Relaxed structures: CaRuFeP2

In CaRuFeP2, every Ru atom was replaced by Cu, Rh, Os or Ir. Each began in the structure of CaRuFeP2, and the atoms and the lattice relaxed within its symmetry.

CaRuFeP2 (I-4m2), relaxed in PBEsol (VASP):
{"group": "I-4m2", "cell": {"a": 3.918, "c": 9.656}, "sites": [["Ca", "2a", 0, 0, 0], ["Fe", "2c", 0, 0.5, 0.25], ["P", "4e", 0, 0, 0.3671], ["Ru", "2d", 0, 0.5, 0.75]]}

CaRuFeP2 (I-4m2), relaxed in LDA (GPAW):
{"group": "I-4m2", "cell": {"a": 3.889, "c": 9.561}, "sites": [["Ca", "2a", 0, 0, 0], ["Fe", "2c", 0, 0.5, 0.25], ["P", "4e", 0, 0, 0.368], ["Ru", "2d", 0, 0.5, 0.75]]}

CaRuFeP2 (I-4m2), relaxed in TM (VASP):
{"group": "I-4m2", "cell": {"a": 3.922, "c": 9.643}, "sites": [["Ca", "2a", 0, 0, 0], ["Fe", "2c", 0, 0.5, 0.25], ["P", "4e", 0, 0, 0.3685], ["Ru", "2d", 0, 0.5, 0.75]]}

CaRuFeP2 (I-4m2), relaxed in vdW-DF2 (SIESTA):
{"group": "I-4m2", "cell": {"a": 4.038, "c": 10.599}, "sites": [["Ca", "2a", 0, 0, 0], ["Fe", "2c", 0, 0.5, 0.25], ["P", "4e", 0, 0, 0.3591], ["Ru", "2d", 0, 0.5, 0.75]]}

CaCuFeP2 (I-4m2), spin-polarized, not the ground state, relaxed in vdW-DF2 (SIESTA) (doubtful):
{"group": "I-4m2", "cell": {"a": 3.943, "c": 11.299}, "sites": [["Ca", "2a", 0, 0, 0], ["Cu", "2d", 0, 0.5, 0.75], ["Fe", "2c", 0, 0.5, 0.25], ["P", "4e", 0, 0, 0.3658]]}

CaRhFeP2 (I-4m2), relaxed in PBEsol (VASP) (doubtful):
{"group": "I-4m2", "cell": {"a": 3.885, "c": 9.666}, "sites": [["Ca", "2a", 0, 0, 0], ["Fe", "2c", 0, 0.5, 0.25], ["P", "4e", 0, 0, 0.3744], ["Rh", "2d", 0, 0.5, 0.75]]}

CaRhFeP2 (I-4m2), relaxed in LDA (GPAW):
{"group": "I-4m2", "cell": {"a": 3.862, "c": 9.578}, "sites": [["Ca", "2a", 0, 0, 0], ["Fe", "2c", 0, 0.5, 0.25], ["P", "4e", 0, 0, 0.3749], ["Rh", "2d", 0, 0.5, 0.75]]}

CaRhFeP2 (I-4m2), relaxed in TM (VASP):
{"group": "I-4m2", "cell": {"a": 3.892, "c": 9.66}, "sites": [["Ca", "2a", 0, 0, 0], ["Fe", "2c", 0, 0.5, 0.25], ["P", "4e", 0, 0, 0.3758], ["Rh", "2d", 0, 0.5, 0.75]]}

CaRhFeP2 (I-4m2), relaxed in vdW-DF2 (SIESTA) (doubtful: it relaxed to a cell whose proportions differ from the given one's by over 8%):
{"group": "I-4m2", "cell": {"a": 3.964, "c": 11.274}, "sites": [["Ca", "2a", 0, 0, 0], ["Fe", "2c", 0, 0.5, 0.25], ["P", "4e", 0, 0, 0.3609], ["Rh", "2d", 0, 0.5, 0.75]]}

CaOsFeP2 (I-4m2), relaxed in LDA (GPAW):
{"group": "I-4m2", "cell": {"a": 3.902, "c": 9.587}, "sites": [["Ca", "2a", 0, 0, 0], ["Fe", "2c", 0, 0.5, 0.25], ["Os", "2d", 0, 0.5, 0.75], ["P", "4e", 0, 0, 0.3686]]}

CaOsFeP2 (I-4m2), relaxed in TM (VASP):
{"group": "I-4m2", "cell": {"a": 3.934, "c": 9.664}, "sites": [["Ca", "2a", 0, 0, 0], ["Fe", "2c", 0, 0.5, 0.25], ["Os", "2d", 0, 0.5, 0.75], ["P", "4e", 0, 0, 0.3692]]}

CaOsFeP2 (I-4m2), relaxed in vdW-DF2 (SIESTA) (doubtful: it relaxed to a cell whose proportions differ from the given one's by over 8%):
{"group": "I-4m2", "cell": {"a": 4.036, "c": 10.792}, "sites": [["Ca", "2a", 0, 0, 0], ["Fe", "2c", 0, 0.5, 0.25], ["Os", "2d", 0, 0.5, 0.75], ["P", "4e", 0, 0, 0.3581]]}

CaIrFeP2 (I-4m2), relaxed in LDA (GPAW):
{"group": "I-4m2", "cell": {"a": 3.874, "c": 9.6}, "sites": [["Ca", "2a", 0, 0, 0], ["Fe", "2c", 0, 0.5, 0.25], ["Ir", "2d", 0, 0.5, 0.75], ["P", "4e", 0, 0, 0.3748]]}

CaIrFeP2 (I-4m2), relaxed in TM (VASP):
{"group": "I-4m2", "cell": {"a": 3.903, "c": 9.674}, "sites": [["Ca", "2a", 0, 0, 0], ["Fe", "2c", 0, 0.5, 0.25], ["Ir", "2d", 0, 0.5, 0.75], ["P", "4e", 0, 0, 0.3754]]}

CaIrFeP2 (I-4m2), relaxed in vdW-DF2 (SIESTA) (doubtful: it relaxed to a cell whose proportions differ from the given one's by over 8%):
{"group": "I-4m2", "cell": {"a": 3.983, "c": 11.232}, "sites": [["Ca", "2a", 0, 0, 0], ["Fe", "2c", 0, 0.5, 0.25], ["Ir", "2d", 0, 0.5, 0.75], ["P", "4e", 0, 0, 0.3606]]}
